VMoMnFeAl (R3m)

The starting structure is a calculated one from the Alexandria database (agm002056297).

r2SCAN: meta-GGA DFT (our DFT code), gave the structure
HSE06: hybrid DFT (our DFT code), at the r2SCAN geometry
PBEsol: plane-wave DFT (our DFT code), relaxed for itself
SevenNet-0: machine-learned potential, relaxed for itself

Computing times, on virtual CPUs of a shared AMD EPYC server
Method | k-points | One run
r2SCAN (our DFT code) | 10×10×10 | 58 s on 1 CPU
r2SCAN (GPAW) | 10×10×10 | not given
PBEsol (our DFT code) | 10×10×10 | 38 s on 1 CPU
OFR2 (VASP) | 10×10×10 | not given
r2SCAN (our DFT code, second run) | 10×10×10 | 39 s on 1 CPU
HISS (our DFT code) | 10×10×10 | 60 s on 6 CPUs
HSE06 (our DFT code) | 10×10×10 | 52 s on 6 CPUs
SevenNet-0 | n/a | under 1 s on 1 CPU
One run is the wall time to compute the 5-atom cell from scratch, at fixed geometry with those k-points, plus any analysis of its bands, orbitals and charges, which differs between methods.

The properties listed below are for a state with no moment on Fe or Mn. The formation energy's elemental references include antiferromagnetic fcc Mn. HSE06 tends to make a metal's bands too wide and its moments too large, so a GGA is often nearer to measurement. The density of states is a broadened average over interpolated bands, and can be 20% or more from the value at the Fermi level itself.

The crystal is trigonal (R3m). Its primitive cell in POSCAR format:
VMoMnFeAl
1.0
2.0386 1.177 4.3164
-2.0386 1.177 4.3164
0 -2.354 4.3164
Al V Mn Fe Mo
1 1 1 1 1
Direct
0.7903 0.7903 0.7903
0.0007 0.0007 0.0007
0.3878 0.3878 0.3878
0.1913 0.1913 0.1913
0.5837 0.5837 0.5837

At 0 K, PBEsol finds no imaginary vibration at the zone centre.

Property | Method and value
Formation energy (eV/atom) | r2SCAN gives −0.084, PBEsol gives −0.263, SevenNet-0 gives −0.233
Volume per atom (Å³) | r2SCAN gives 12.43, PBEsol gives 12.26, SevenNet-0 gives 12.92
Bulk modulus (GPa) | PBEsol gives 239, SevenNet-0 gives 167
Density of states at E_F (states/eV per atom) | r2SCAN gives 0.49, HSE06 gives 0.38, PBEsol gives 0.55
Shear modulus (GPa) | PBEsol gives 125, SevenNet-0 gives 38
Debye temperature from elasticity (K) | PBEsol gives 578, SevenNet-0 gives 328
Highest phonon at Γ (cm⁻¹) | PBEsol gives 379, SevenNet-0 gives 314

It has no band gap in r2SCAN. It has none in HISS or HSE06 either.